Relaxed structures: Ti8C5

In Ti8C5, one Ti atom in 16 (3-fold site) was replaced by Mn or Ta. All runs used one cell of 26 atoms, in which the atoms and the lattice relaxed.

Ti8C5 (R-3m), relaxed in r2SCAN:
{"group": "R-3m", "cell": {"a": 6.121, "c": 14.852}, "sites": [["C", "3a", 0, 0, 0], ["C", "3b", 0, 0, 0.5], ["C", "9d", 0, 0.5, 0.5], ["Ti", "6c", 0, 0, 0.2442], ["Ti", "18h", 0.0092, 0.5046, 0.7544]]}

Mn substituting for Ti (3-fold site) in Ti8C5 (R-3m), 1 in 16, spin-polarized, relaxed in r2SCAN:
{"group": "R3m", "cell": {"a": 6.103, "c": 29.639}, "sites": [["C", "3a", 0, 0, 0.2507], ["C", "3a", 0, 0, 0.5006], ["C", "3a", 0, 0, 0.7504], ["C", "3a", 0, 0, 0.9997], ["C", "9b", 0.1672, 0.3344, 0.0834], ["C", "9b", 0.1672, 0.3344, 0.5827], ["Mn", "3a", 0, 0, 0.8794], ["Ti", "3a", 0, 0, 0.1214], ["Ti", "3a", 0, 0, 0.3781], ["Ti", "3a", 0, 0, 0.6217], ["Ti", "9b", 0.0075, 0.5037, 0.1234], ["Ti", "9b", 0.01, 0.505, 0.6225], ["Ti", "9b", 0.1702, 0.3405, 0.2102], ["Ti", "9b", 0.1707, 0.3414, 0.7106]]}

Mn substituting for Ti (3-fold site) in Ti8C5 (R-3m), 1 in 16, spin-polarized, relaxed in PBEsol:
{"group": "R3m", "cell": {"a": 6.039, "c": 29.342}, "sites": [["C", "3a", 0, 0, 0.2505], ["C", "3a", 0, 0, 0.5003], ["C", "3a", 0, 0, 0.7503], ["C", "3a", 0, 0, 0.9997], ["C", "9b", 0.1672, 0.3344, 0.0836], ["C", "9b", 0.1694, 0.3388, 0.582], ["Mn", "3a", 0, 0, 0.8825], ["Ti", "3a", 0, 0, 0.1218], ["Ti", "3a", 0, 0, 0.378], ["Ti", "3a", 0, 0, 0.6205], ["Ti", "9b", 0.0054, 0.5027, 0.124], ["Ti", "9b", 0.009, 0.5045, 0.6227], ["Ti", "9b", 0.1691, 0.3381, 0.2094], ["Ti", "9b", 0.1704, 0.3408, 0.7105]]}

Ta substituting for Ti (3-fold site) in Ti8C5 (R-3m), 1 in 16, relaxed in r2SCAN:
{"group": "R3m", "cell": {"a": 6.128, "c": 29.712}, "sites": [["C", "3a", 0, 0, 0.2503], ["C", "3a", 0, 0, 0.5003], ["C", "3a", 0, 0, 0.75], ["C", "3a", 0, 0, 0], ["C", "9b", 0.1669, 0.3338, 0.083], ["C", "9b", 0.167, 0.3339, 0.5833], ["Ta", "3a", 0, 0, 0.1231], ["Ti", "3a", 0, 0, 0.3786], ["Ti", "3a", 0, 0, 0.6217], ["Ti", "3a", 0, 0, 0.8781], ["Ti", "9b", 0.0082, 0.5041, 0.1231], ["Ti", "9b", 0.0091, 0.5046, 0.6227], ["Ti", "9b", 0.1708, 0.3417, 0.7103], ["Ti", "9b", 0.171, 0.3421, 0.2103]]}

Ta substituting for Ti (3-fold site) in Ti8C5 (R-3m), 1 in 16, relaxed in PBEsol:
{"group": "R3m", "cell": {"a": 6.082, "c": 29.465}, "sites": [["C", "3a", 0, 0, 0], ["C", "3a", 0, 0, 0.25], ["C", "3a", 0, 0, 0.4997], ["C", "3a", 0, 0, 0.7497], ["C", "9b", 0.0005, 0.5003, 0.7501], ["C", "9b", 0.0008, 0.5004, 0.2504], ["Ta", "3a", 0, 0, 0.8765], ["Ti", "3a", 0, 0, 0.1222], ["Ti", "3a", 0, 0, 0.378], ["Ti", "3a", 0, 0, 0.6219], ["Ti", "9b", 0.008, 0.504, 0.6231], ["Ti", "9b", 0.0086, 0.5043, 0.123], ["Ti", "9b", 0.1708, 0.3416, 0.2102], ["Ti", "9b", 0.1711, 0.3422, 0.7106]]}
